Relaxed structures: TaNbVN3

In TaNbVN3, every Nb atom was replaced by Ti, Zr or Ru. Each began in the structure of TaNbVN3, and the atoms and the lattice relaxed within its symmetry.

TaNbVN3 (P3), relaxed in r2SCAN:
{"group": "P3", "cell": {"a": 5.112, "c": 5.657}, "sites": [["N", "3d", 0.3247, 0.0564, 0.5014], ["N", "3d", 0.3251, 0.0597, 0.9986], ["Nb", "1b", "1/3", "2/3", 0.999], ["Nb", "1c", "2/3", "1/3", 0.2493], ["Ta", "1b", "1/3", "2/3", 0.5012], ["Ta", "1c", "2/3", "1/3", 0.7506], ["V", "1a", 0, 0, 0.2479], ["V", "1a", 0, 0, 0.7519]]}

TaNbVN3 (P3), relaxed in PBEsol:
{"group": "P3", "cell": {"a": 5.083, "c": 5.619}, "sites": [["N", "3d", 0.3231, 0.0575, 0.501], ["N", "3d", 0.3234, 0.06, 0.999], ["Nb", "1b", "1/3", "2/3", 0.9993], ["Nb", "1c", "2/3", "1/3", 0.2494], ["Ta", "1b", "1/3", "2/3", 0.5009], ["Ta", "1c", "2/3", "1/3", 0.7506], ["V", "1a", 0, 0, 0.2482], ["V", "1a", 0, 0, 0.7517]]}

TaTiVN3 (P3), relaxed in PBEsol:
{"group": "P3", "cell": {"a": 5.029, "c": 5.547}, "sites": [["N", "3d", 0.3248, 0.059, 0.4982], ["N", "3d", 0.325, 0.0536, 0.002], ["Ta", "1b", "1/3", "2/3", 0.4994], ["Ta", "1c", "2/3", "1/3", 0.7529], ["Ti", "1b", "1/3", "2/3", 0.9995], ["Ti", "1c", "2/3", "1/3", 0.248], ["V", "1a", 0, 0, 0.2464], ["V", "1a", 0, 0, 0.7533]]}

TaZrVN3 (P3), relaxed in PBEsol:
{"group": "P3", "cell": {"a": 5.145, "c": 5.724}, "sites": [["N", "3d", 0.3198, 0.0714, 0.9923], ["N", "3d", 0.3198, 0.0509, 0.5072], ["Ta", "1b", "1/3", "2/3", 0.5022], ["Ta", "1c", "2/3", "1/3", 0.7509], ["V", "1a", 0, 0, 0.2511], ["V", "1a", 0, 0, 0.7496], ["Zr", "1b", "1/3", "2/3", 0.9975], ["Zr", "1c", "2/3", "1/3", 0.2501]]}

TaRuVN3 (P3), unstable to distortion according to a learned potential, relaxed in PBEsol:
{"group": "P3", "cell": {"a": 5.062, "c": 5.529}, "sites": [["N", "3d", 0.3198, 0.0545, 0.5006], ["N", "3d", 0.3222, 0.0441, 0.0085], ["Ru", "1b", "1/3", "2/3", 0.9255], ["Ru", "1c", "2/3", "1/3", 0.2684], ["Ta", "1b", "1/3", "2/3", 0.4896], ["Ta", "1c", "2/3", "1/3", 0.7634], ["V", "1a", 0, 0, 0.2574], ["V", "1a", 0, 0, 0.7683]]}

TaZrVN3 (P3), held on the lattice of TaNbVN3, relaxed in r2SCAN:
{"group": "P3", "cell": {"a": 5.112, "c": 5.657}, "sites": [["N", "3d", 0.3197, 0.0721, 0.9924], ["N", "3d", 0.3197, 0.0511, 0.5071], ["Ta", "1b", "1/3", "2/3", 0.502], ["Ta", "1c", "2/3", "1/3", 0.7508], ["V", "1a", 0, 0, 0.2518], ["V", "1a", 0, 0, 0.7491], ["Zr", "1b", "1/3", "2/3", 0.9977], ["Zr", "1c", "2/3", "1/3", 0.2501]]}

TaZrVN3 (P3), held on the lattice of TaNbVN3, relaxed in PBEsol:
{"group": "P3", "cell": {"a": 5.083, "c": 5.619}, "sites": [["N", "3d", 0.3183, 0.0522, 0.5065], ["N", "3d", 0.3183, 0.0721, 0.9931], ["Ta", "1b", "1/3", "2/3", 0.5021], ["Ta", "1c", "2/3", "1/3", 0.7506], ["V", "1a", 0, 0, 0.2511], ["V", "1a", 0, 0, 0.7493], ["Zr", "1b", "1/3", "2/3", 0.998], ["Zr", "1c", "2/3", "1/3", 0.2502]]}
